Relaxed structures: CdI2

The amount of Se in CdI2 was varied, by putting it in place of one I atom (site 3 of 6) in cells of 36 and 9 atoms. In each cell the atoms and the lattice relaxed.

Se substituting for I (site 3 of 6) in CdI2 (P3m1), 4.17% Se, spin-polarized, relaxed in PBE+D3(BJ) (Quantum ESPRESSO):
{"group": "P3m1", "cell": {"a": 8.442, "c": 20.456}, "sites": [["Cd", "1b", "1/3", "2/3", 0.4134], ["Cd", "1b", "1/3", "2/3", 0.7495], ["Cd", "1c", "2/3", "1/3", 0.0831], ["Cd", "3d", 0.1577, 0.3153, 0.0886], ["Cd", "3d", 0.3332, 0.1666, 0.4156], ["Cd", "3d", 0.3336, 0.1668, 0.7502], ["I", "1a", 0, 0, 0.5008], ["I", "1a", 0, 0, 0.8352], ["I", "1b", "1/3", "2/3", 0.0079], ["I", "1c", "2/3", "1/3", 0.3314], ["I", "1c", "2/3", "1/3", 0.6649], ["I", "3d", 0.001, 0.5005, 0.8353], ["I", "3d", 0.0018, 0.5009, 0.5003], ["I", "3d", 0.1654, 0.3309, 0.3294], ["I", "3d", 0.1664, 0.3329, 0.6647], ["I", "3d", 0.337, 0.1685, 0.997], ["I", "3d", 0.5019, 0.0038, 0.1705], ["Se", "1a", 0, 0, 0.159]]}

Se substituting for I (site 3 of 6) in CdI2 (P3m1), 16.7% Se, spin-polarized, relaxed in PBE+D3(BJ) (Quantum ESPRESSO):
9
Lattice="4.1996 0 0 -2.0998 3.637 0 0 0 19.6403" pbc="T T T"
I 0 2.425 0.184
Cd 0 0 2.092
Se 2.1 1.212 3.363
I 0 0 6.153
Cd 0 2.425 7.908
I 2.1 1.212 9.658
I 0 0 13.007
Cd 0 2.425 14.77
I 2.1 1.212 16.515
